Relaxed structures: TaNbSe8

Films of TaNbSe8 with (100) faces were cut to different thicknesses. Each has the bulk's composition, and bare surfaces. The in-plane lattice was held at the bulk's, and all atoms relaxed.

The (100) surface of TaNbSe8 (P422), 5.9 Å film, relaxed in PBEsol:
10
Lattice="5.8776 0 0 0 6.3548 0 0 0 16.9437" pbc="T T F"
Se 5.431 0.019 6.428
Se 0.446 3.196 6.428
Se 1.777 0.01 7.307
Se 4.101 3.205 7.307
Nb 0 1.608 8.472
Ta 0 4.785 8.472
Se 4.101 0.01 9.637
Se 1.777 3.205 9.637
Se 0.446 0.019 10.516
Se 5.431 3.196 10.516

The (100) surface of TaNbSe8 (P422), 11.8 Å film, relaxed in PBEsol:
20
Lattice="5.8776 0 0 0 6.3548 0 0 0 22.8287" pbc="T T F"
Se 5.388 0.02 6.576
Se 0.49 3.196 6.576
Se 1.889 0.015 7.575
Se 3.988 3.2 7.575
Nb 0 1.608 8.589
Ta 0 4.785 8.583
Se 3.872 0.013 9.344
Se 2.006 3.203 9.344
Se 0.896 0.012 10.56
Se 4.982 3.204 10.56
Se 4.982 0.012 12.269
Se 0.896 3.204 12.269
Se 2.006 0.013 13.485
Se 3.872 3.203 13.485
Nb 0 1.608 14.24
Ta 0 4.785 14.245
Se 3.988 0.015 15.254
Se 1.889 3.2 15.254
Se 0.49 0.02 16.253
Se 5.388 3.196 16.253

The (100) surface of TaNbSe8 (P422), 17.7 Å film, relaxed in PBEsol:
30
Lattice="5.8776 0 0 0 6.3548 0 0 0 28.7137" pbc="T T F"
Se 5.429 0.019 6.562
Se 0.449 3.196 6.562
Se 1.904 0.016 7.598
Se 3.974 3.2 7.598
Nb 0 1.608 8.588
Ta 0 4.785 8.583
Se 3.899 0.013 9.376
Se 1.979 3.203 9.376
Se 0.936 0.013 10.536
Se 4.941 3.202 10.536
Se 5.094 0.015 12.352
Se 0.784 3.2 12.352
Se 1.966 0.015 13.542
Se 3.912 3.2 13.542
Nb 0 1.608 14.357
Ta 0 4.785 14.357
Se 3.912 0.015 15.171
Se 1.966 3.2 15.171
Se 0.784 0.015 16.362
Se 5.094 3.2 16.362
Se 4.941 0.013 18.178
Se 0.936 3.202 18.178
Se 1.979 0.013 19.337
Se 3.899 3.203 19.337
Nb 0 1.608 20.126
Ta 0 4.785 20.131
Se 3.974 0.016 21.116
Se 1.904 3.2 21.116
Se 0.449 0.019 22.152
Se 5.429 3.196 22.152
